Relaxed structures: GeSiC2

Biaxial strain was applied to GeSiC2 in the (0001) plane. Positive strain is tensile. The atoms and the rest of the lattice relaxed, so that the only stress is the imposed one.

GeSiC2 (P3m1), -1% biaxial strain in the (0001) plane, relaxed in PBEsol (Quantum ESPRESSO):
{"group": "P3m1", "cell": {"a": 3.118, "c": 10.352}, "sites": [["C", "1a", 0, 0, 0.2588], ["C", "1b", "1/3", "2/3", 0.7419], ["C", "1c", "2/3", "1/3", 0.0013], ["C", "1c", "2/3", "1/3", 0.5007], ["Ge", "1b", "1/3", "2/3", 0.9341], ["Ge", "1c", "2/3", "1/3", 0.1912], ["Si", "1a", 0, 0, 0.4408], ["Si", "1c", "2/3", "1/3", 0.6833]]}

GeSiC2 (P3m1), +1% biaxial strain in the (0001) plane, relaxed in PBEsol (Quantum ESPRESSO):
{"group": "P3m1", "cell": {"a": 3.181, "c": 10.308}, "sites": [["C", "1a", 0, 0, 0.2579], ["C", "1b", "1/3", "2/3", 0.7413], ["C", "1c", "2/3", "1/3", 0.0006], ["C", "1c", "2/3", "1/3", 0.5002], ["Ge", "1b", "1/3", "2/3", 0.935], ["Ge", "1c", "2/3", "1/3", 0.1919], ["Si", "1a", 0, 0, 0.4412], ["Si", "1c", "2/3", "1/3", 0.6839]]}

GeSiC2 (P3m1), +2% biaxial strain in the (0001) plane, relaxed in PBEsol (Quantum ESPRESSO):
{"group": "P3m1", "cell": {"a": 3.213, "c": 10.287}, "sites": [["C", "1a", 0, 0, 0.2575], ["C", "1b", "1/3", "2/3", 0.7411], ["C", "1c", "2/3", "1/3", 0.0003], ["C", "1c", "2/3", "1/3", 0.5], ["Ge", "1b", "1/3", "2/3", 0.9354], ["Ge", "1c", "2/3", "1/3", 0.1922], ["Si", "1a", 0, 0, 0.4414], ["Si", "1c", "2/3", "1/3", 0.6842]]}

GeSiC2 (P3m1), +2% biaxial strain in the (0001) plane, other dimensions held, relaxed in PBEsol (Quantum ESPRESSO):
{"group": "P3m1", "cell": {"a": 3.213, "c": 10.33}, "sites": [["C", "1a", 0, 0, 0.2576], ["C", "1b", "1/3", "2/3", 0.7412], ["C", "1c", "2/3", "1/3", 0.0004], ["C", "1c", "2/3", "1/3", 0.5001], ["Ge", "1b", "1/3", "2/3", 0.9353], ["Ge", "1c", "2/3", "1/3", 0.1921], ["Si", "1a", 0, 0, 0.4413], ["Si", "1c", "2/3", "1/3", 0.684]]}
